Relaxed structures: Pt2AuTe3

Films of Pt2AuTe3 with (0001) faces were cut to different thicknesses. Each has the bulk's composition, and bare surfaces. Indices refer to the conventional cell of the ordered crystal (P-3m1). The in-plane lattice was held at the bulk's, and all atoms relaxed.

Pt2AuTe3 (P-3m1), relaxed in PBEsol:
{"group": "P-3m1", "cell": {"a": 7.845, "c": 5.105}, "sites": [["Au", "2d", "1/3", "2/3", 0.6765], ["Pt", "1a", 0, 0, 0], ["Pt", "3e", 0, 0.5, 0], ["Te", "6i", 0.1747, 0.3495, 0.2675]]}

The (0001) surface of Pt2AuTe3 (P-3m1), 5.1 Å film, relaxed in r2SCAN:
12
Lattice="7.9263 0 0 -3.9631 6.8643 0 0 0 16.3037" pbc="T T F"
Te 1.994 1.151 6.781
Te 5.932 1.151 6.781
Au 0 4.576 6.771
Te 3.963 4.562 6.781
Pt 0 0 8.152
Pt 3.963 0 8.152
Pt -1.982 3.432 8.152
Pt 1.982 3.432 8.152
Te 0 2.302 9.523
Au 3.963 2.288 9.533
Te -1.969 5.713 9.523
Te 1.969 5.713 9.523

The (0001) surface of Pt2AuTe3 (P-3m1), 5.1 Å film, relaxed in PBEsol:
12
Lattice="7.8455 0 0 -3.9227 6.7944 0 0 0 16.3037" pbc="T T F"
Te 1.971 1.138 6.782
Te 5.874 1.138 6.782
Au 0 4.53 6.782
Te 3.923 4.518 6.782
Pt 0 0 8.152
Pt 3.923 0 8.152
Pt -1.961 3.397 8.152
Pt 1.961 3.397 8.152
Te 0 2.276 9.521
Au 3.923 2.265 9.521
Te -1.951 5.656 9.521
Te 1.951 5.656 9.521

The (0001) surface of Pt2AuTe3 (P-3m1), 10.2 Å film, relaxed in r2SCAN:
24
Lattice="7.9263 0 0 -3.9631 6.8643 0 0 0 21.4091" pbc="T T F"
Te 1.97 1.137 6.74
Te 5.956 1.137 6.74
Au 0 4.576 6.682
Te 3.963 4.59 6.74
Pt 3.963 0.044 8.065
Pt 2.02 3.41 8.065
Pt 5.907 3.41 8.065
Pt 0 0 8.185
Te 0 2.416 9.452
Te -1.871 5.656 9.452
Te 1.871 5.656 9.452
Au 3.963 2.288 9.73
Au 0 4.576 11.679
Te 2.092 1.208 11.957
Te 5.834 1.208 11.957
Te 3.963 4.448 11.957
Pt 0 0 13.224
Pt -1.943 3.454 13.344
Pt 1.943 3.454 13.344
Pt 0 6.82 13.344
Te 0 2.275 14.669
Au 3.963 2.288 14.727
Te -1.993 5.727 14.669
Te 1.993 5.727 14.669

The (0001) surface of Pt2AuTe3 (P-3m1), 10.2 Å film, relaxed in PBEsol:
24
Lattice="7.8455 0 0 -3.9227 6.7944 0 0 0 21.4091" pbc="T T F"
Te 1.936 1.118 6.802
Te 5.909 1.118 6.802
Au 0 4.53 6.756
Te 3.923 4.559 6.802
Pt 3.923 0.049 8.118
Pt 2.004 3.373 8.118
Pt 5.842 3.373 8.118
Pt 0 0 8.267
Te 0 2.399 9.524
Te -1.845 5.595 9.524
Te 1.845 5.595 9.524
Au 3.923 2.265 9.76
Au 0 4.53 11.649
Te 2.078 1.2 11.885
Te 5.768 1.2 11.885
Te 3.923 4.395 11.885
Pt 0 0 13.142
Pt -1.919 3.422 13.292
Pt 1.919 3.422 13.292
Pt 0 6.745 13.292
Te 0 2.236 14.608
Te -1.986 5.676 14.608
Te 1.986 5.676 14.608
Au 3.923 2.265 14.653

The (0001) surface of Pt2AuTe3 (P-3m1), 15.3 Å film, relaxed in r2SCAN:
36
Lattice="7.9263 0 0 -3.9631 6.8643 0 0 0 26.5146" pbc="T T F"
Au 0 4.576 6.607
Te 1.971 1.138 6.662
Te 5.956 1.138 6.662
Te 3.963 4.589 6.662
Pt 3.963 0.047 7.99
Pt 2.022 3.409 7.99
Pt 5.904 3.409 7.99
Pt 0 0 8.106
Te 0 2.415 9.372
Te -1.872 5.657 9.372
Te 1.872 5.657 9.372
Au 3.963 2.288 9.664
Au 0 4.576 11.571
Te 2.076 1.199 11.908
Te 5.85 1.199 11.908
Te 3.963 4.467 11.908
Pt 0 0 13.257
Pt 3.963 0 13.257
Pt -1.982 3.432 13.257
Pt 1.982 3.432 13.257
Te 0 2.398 14.607
Te -1.887 5.666 14.607
Te 1.887 5.666 14.607
Au 3.963 2.288 14.944
Au 0 4.576 16.85
Te 2.092 1.208 17.143
Te 5.835 1.208 17.143
Te 3.963 4.449 17.143
Pt 0 0 18.409
Pt -1.941 3.456 18.524
Pt 1.941 3.456 18.524
Pt 0 6.817 18.524
Te 0 2.276 19.852
Au 3.963 2.288 19.908
Te -1.992 5.727 19.852
Te 1.992 5.727 19.852

The (0001) surface of Pt2AuTe3 (P-3m1), 15.3 Å film, relaxed in PBEsol:
36
Lattice="7.8455 0 0 -3.9227 6.7944 0 0 0 26.5146" pbc="T T F"
Te 1.939 1.119 6.788
Te 5.907 1.119 6.788
Au 0 4.53 6.756
Te 3.923 4.556 6.788
Pt 3.923 0.056 8.113
Pt 2.01 3.369 8.113
Pt 5.835 3.369 8.113
Pt 0 0 8.25
Te 0 2.394 9.507
Te -1.849 5.597 9.507
Te 1.849 5.597 9.507
Au 3.923 2.265 9.774
Au 0 4.53 11.622
Te 2.056 1.187 11.889
Te 5.79 1.187 11.889
Te 3.923 4.421 11.889
Pt 0 0 13.257
Pt 3.923 0 13.257
Pt -1.961 3.397 13.257
Pt 1.961 3.397 13.257
Te 0 2.374 14.626
Te -1.867 5.608 14.626
Te 1.867 5.608 14.626
Au 3.923 2.265 14.893
Au 0 4.53 16.74
Te 2.074 1.197 17.008
Te 5.772 1.197 17.008
Te 3.923 4.4 17.008
Pt 0 0 18.265
Pt -1.913 3.425 18.402
Pt 1.913 3.425 18.402
Pt 0 6.738 18.402
Te 0 2.239 19.727
Te -1.984 5.675 19.727
Te 1.984 5.675 19.727
Au 3.923 2.265 19.758
